Relaxed structures: Cu5Hg2Al

In Cu5Hg2Al, a fraction x of the Al atoms was replaced by Ga. Every composition used one cell of 16 atoms with 2 of these sites, and the atoms and the lattice relaxed.

Cu5Hg2Al (Fmmm), relaxed in r2SCAN (our DFT code) (doubtful: the k-mesh, or the interpolation on it, may be too coarse):
{"group": "Fmmm", "cell": {"a": 5.934, "b": 6.065, "c": 12.562}, "sites": [["Al", "4b", 0, 0, 0.5], ["Cu", "4a", 0, 0, 0], ["Cu", "16j", 0.25, 0.25, 0.1063], ["Hg", "8i", 0, 0, 0.2473]]}

Cu5Hg2Al (Fmmm), relaxed in PBEsol (VASP) (doubtful: the k-mesh, or the interpolation on it, may be too coarse):
{"group": "Fmmm", "cell": {"a": 5.917, "b": 6.052, "c": 12.474}, "sites": [["Al", "4b", 0, 0, 0.5], ["Cu", "4a", 0, 0, 0], ["Cu", "16j", 0.25, 0.25, 0.1067], ["Hg", "8i", 0, 0, 0.2473]]}

Cu5Hg2Al (Fmmm), relaxed in LDA+SOC (our DFT code) (doubtful: the k-mesh, or the interpolation on it, may be too coarse):
{"group": "Fmmm", "cell": {"a": 5.825, "b": 5.966, "c": 12.278}, "sites": [["Al", "4b", 0, 0, 0.5], ["Cu", "4a", 0, 0, 0], ["Cu", "16j", 0.25, 0.25, 0.1075], ["Hg", "8i", 0, 0, 0.2472]]}

Cu5Hg2Al (Fmmm), relaxed in HISS (our DFT code) (doubtful: the k-mesh, or the interpolation on it, may be too coarse):
{"group": "Fmmm", "cell": {"a": 5.995, "b": 6.12, "c": 12.555}, "sites": [["Al", "4b", 0, 0, 0.5], ["Cu", "4a", 0, 0, 0], ["Cu", "16j", 0.25, 0.25, 0.1077], ["Hg", "8i", 0, 0, 0.2484]]}

Cu5Hg2Al (Fmmm), relaxed in HSE06 (our DFT code) (doubtful: the k-mesh, or the interpolation on it, may be too coarse):
{"group": "Fmmm", "cell": {"a": 6.004, "b": 6.138, "c": 12.591}, "sites": [["Al", "4b", 0, 0, 0.5], ["Cu", "4a", 0, 0, 0], ["Cu", "16j", 0.25, 0.25, 0.1073], ["Hg", "8i", 0, 0, 0.2479]]}

Cu10Hg4AlGa (Cmmm), unstable to distortion according to a learned potential, relaxed in PBEsol (VASP) (doubtful: the k-mesh, or the interpolation on it, may be too coarse):
{"group": "Cmmm", "cell": {"a": 6.057, "b": 12.507, "c": 5.905}, "sites": [["Al", "2b", 0, 0.5, 0], ["Cu", "2a", 0, 0, 0], ["Cu", "2c", 0, 0.5, 0.5], ["Cu", "16r", 0.2477, 0.1065, 0.25], ["Ga", "2d", 0, 0, 0.5], ["Hg", "4i", 0, 0.248, 0], ["Hg", "4j", 0, 0.2559, 0.5]]}

Cu10Hg4AlGa (Cmmm), unstable to distortion according to a learned potential, relaxed in LDA+SOC (our DFT code) (doubtful: the k-mesh, or the interpolation on it, may be too coarse):
{"group": "Cmmm", "cell": {"a": 5.969, "b": 12.307, "c": 5.814}, "sites": [["Al", "2b", 0, 0.5, 0], ["Cu", "2a", 0, 0, 0], ["Cu", "2c", 0, 0.5, 0.5], ["Cu", "16r", 0.247, 0.1073, 0.2502], ["Ga", "2d", 0, 0, 0.5], ["Hg", "4i", 0, 0.2482, 0], ["Hg", "4j", 0, 0.2564, 0.5]]}

Cu10Hg4AlGa (Cmmm), unstable to distortion according to a learned potential, relaxed in HISS (our DFT code) (doubtful: the k-mesh, or the interpolation on it, may be too coarse):
{"group": "Cmmm", "cell": {"a": 6.128, "b": 12.585, "c": 5.986}, "sites": [["Al", "2b", 0, 0.5, 0], ["Cu", "2a", 0, 0, 0], ["Cu", "2c", 0, 0.5, 0.5], ["Cu", "16r", 0.2481, 0.1076, 0.2498], ["Ga", "2d", 0, 0, 0.5], ["Hg", "4i", 0, 0.2488, 0], ["Hg", "4j", 0, 0.2545, 0.5]]}

Cu10Hg4AlGa (Cmmm), unstable to distortion according to a learned potential, relaxed in HSE06 (our DFT code) (doubtful: the k-mesh, or the interpolation on it, may be too coarse):
{"group": "Cmmm", "cell": {"a": 6.149, "b": 12.618, "c": 5.997}, "sites": [["Al", "2b", 0, 0.5, 0], ["Cu", "2a", 0, 0, 0], ["Cu", "2c", 0, 0.5, 0.5], ["Cu", "16r", 0.2487, 0.1073, 0.2495], ["Ga", "2d", 0, 0, 0.5], ["Hg", "4i", 0, 0.2481, 0], ["Hg", "4j", 0, 0.2548, 0.5]]}

Cu5Hg2Ga (Fmmm), relaxed in r2SCAN (our DFT code) (doubtful: the k-mesh, or the interpolation on it, may be too coarse):
{"group": "Fmmm", "cell": {"a": 5.917, "b": 6.08, "c": 12.626}, "sites": [["Cu", "4a", 0, 0, 0], ["Cu", "16j", 0.25, 0.25, 0.1058], ["Ga", "4b", 0, 0, 0.5], ["Hg", "8i", 0, 0, 0.244]]}

Cu5Hg2Ga (Fmmm), relaxed in PBEsol (VASP) (doubtful: the k-mesh, or the interpolation on it, may be too coarse):
{"group": "Fmmm", "cell": {"a": 5.899, "b": 6.062, "c": 12.53}, "sites": [["Cu", "4a", 0, 0, 0], ["Cu", "16j", 0.25, 0.25, 0.1063], ["Ga", "4b", 0, 0, 0.5], ["Hg", "8i", 0, 0, 0.2447]]}

Cu5Hg2Ga (Fmmm), relaxed in LDA+SOC (our DFT code) (doubtful: the k-mesh, or the interpolation on it, may be too coarse):
{"group": "Fmmm", "cell": {"a": 5.805, "b": 5.971, "c": 12.334}, "sites": [["Cu", "4a", 0, 0, 0], ["Cu", "16j", 0.25, 0.25, 0.107], ["Ga", "4b", 0, 0, 0.5], ["Hg", "8i", 0, 0, 0.2445]]}

Cu5Hg2Ga (Fmmm), relaxed in HISS (our DFT code) (doubtful: the k-mesh, or the interpolation on it, may be too coarse):
{"group": "Fmmm", "cell": {"a": 5.978, "b": 6.135, "c": 12.61}, "sites": [["Cu", "4a", 0, 0, 0], ["Cu", "16j", 0.25, 0.25, 0.1075], ["Ga", "4b", 0, 0, 0.5], ["Hg", "8i", 0, 0, 0.246]]}

Cu5Hg2Ga (Fmmm), relaxed in HSE06 (our DFT code) (doubtful: the k-mesh, or the interpolation on it, may be too coarse):
{"group": "Fmmm", "cell": {"a": 5.99, "b": 6.158, "c": 12.649}, "sites": [["Cu", "4a", 0, 0, 0], ["Cu", "16j", 0.25, 0.25, 0.1073], ["Ga", "4b", 0, 0, 0.5], ["Hg", "8i", 0, 0, 0.2454]]}
